Crystal record: Ga4Te2SeS (P3m1)

This crystal was modelled from In4Te2SeS (P3m1; itself made from InSe by substitution) by replacing In by Ga.

How was it computed?
Structure relaxed by PBE+D3(BJ) in the program GPAW. Also run on that structure: the hybrid HSEsol (VASP). Relaxed separately: the machine-learned potential SevenNet-l3i5+D3(BJ).

Computing times, on virtual CPUs of a shared server
Method | k-points | One run
PBE+D3(BJ) (GPAW) | 7×7×2 | 57 s on 2 CPUs
r2SCAN+D4 (VASP) | 7×7×2 | not given
HSEsol (VASP) | 4×4×1 | not given
SevenNet-l3i5+D3(BJ) | n/a | under 1 s on 1 CPU
One run is the wall time to compute the 8-atom cell from scratch, at fixed geometry with those k-points, plus any analysis of its bands, orbitals and charges, which differs between methods.

Spin-orbit coupling is left out of the properties listed below, though the crystal holds Te. The formation energy's elemental references include the S8 molecule.

What does the calculation predict?
Band gap (eV): PBE+D3(BJ) gives 0.48, HSEsol gives 1.00
Formation energy (eV/atom): PBE+D3(BJ) gives −0.435, SevenNet-l3i5+D3(BJ) gives −0.426
Volume per atom (Å³): PBE+D3(BJ) gives 26.57, SevenNet-l3i5+D3(BJ) gives 27.06
Bulk modulus (GPa): SevenNet-l3i5+D3(BJ) gives 27
Harmonic-mean electron mass (m_e): PBE+D3(BJ) gives 0.137

In PBE+D3(BJ) the gap is nearly direct; the valence edge is mainly S p, Te p and Se p.

What is known of its stability?
At 0 K, SevenNet-l3i5+D3(BJ) finds no imaginary vibration in a supercell of 32 atoms.

Where are the atoms?
The crystal is trigonal (P3m1). Its primitive cell in fractional coordinates:
a, b, c = 3.899, 3.899, 16.146 Å; α, β, γ = 90°, 90°, 120°
S 0.3333 0.6667 0.6067
Se 0.6667 0.3333 0.1023
Ga 0.3333 0.6667 0.3243
Ga 0.6667 0.3333 0.8178
Ga 0.6667 0.3333 0.666
Ga 0.3333 0.6667 0.1727
Te 0.6667 0.3333 0.4083
Te 0.3333 0.6667 0.9019